SrLaAgCu (F-43m)

This crystal was built from CaLaAgCu (F-43m) by replacing Ca by Sr.

Method
We optimised the atoms and lattice with plane-wave r2SCAN in our DFT code, keeping the symmetry. For comparison we relaxed it with PBEsol (our DFT code).

Computing times, on virtual CPUs of a shared AMD EPYC server
Method | k-points | One run
r2SCAN (our DFT code) | 9×9×9 | 31 s on 1 CPU
PBEsol (our DFT code) | 9×9×9 | 20 s on 1 CPU
MGGAC (VASP) | 9×9×9 | not given
r2SCAN+SOC (our DFT code) | 9×9×9 | 66 s on 1 CPU
HSE06 (our DFT code) | 7×7×7 | 37 s on 4 CPUs
HSEsol (our DFT code) | 7×7×7 | 40 s on 4 CPUs
One run is the wall time to compute the 4-atom cell from scratch, at fixed geometry with those k-points, plus any analysis of its bands, orbitals and charges, which differs between methods.

The plasma energy is the unscreened one, from the bands' slopes on the Fermi surface, which was sampled on a fine grid of its own, and not on the k-mesh. It is not the plasmon's energy, which is shifted by transitions between bands. Among metals that have been measured, Drude fits to optical data mostly come within 10% of such values for simple and noble metals. They are up to about 40% lower for transition metals and their compounds, and lower still for strongly correlated ones. The resistivity is only the part that phonons cause in a perfect, ordered crystal, by the Boltzmann equation with harmonic phonons and no thermal expansion. In tests, half of 74 compounds measured 1.1 to 2 times r2SCAN's value, or 1.2 to 2.1 times PBEsol's, in part from their defects. A quarter measured more, carbides often several times as much, and a few about a third less than was computed.

Properties
Method | Formation energy (eV/atom) | Volume per atom (Å³) | Resistivity from phonons at 300 K (mean over directions), in μΩ cm | Drude plasma energy (mean over directions), in eV
r2SCAN | −0.117 | 26.68 | 32.6 | 4.29
PBEsol | −0.092 | 25.50 | 28.0 | 4.23

It has no band gap in r2SCAN. It has none in HSE06 or HSEsol either.

Stability
At 0 K, r2SCAN finds no imaginary vibration in a supercell of 32 atoms.

Structure
The crystal is cubic (F-43m). Its primitive cell in JSON:
{"lattice_angstrom": [[0.0, 3.7647, 3.7647], [3.7647, 0.0, 3.7647], [3.7647, 3.7647, 0.0]], "species": ["Sr", "Cu", "Ag", "La"], "fractional": [[0.0, 0.0, 0.0], [0.75, 0.75, 0.75], [0.25, 0.25, 0.25], [0.5, 0.5, 0.5]]}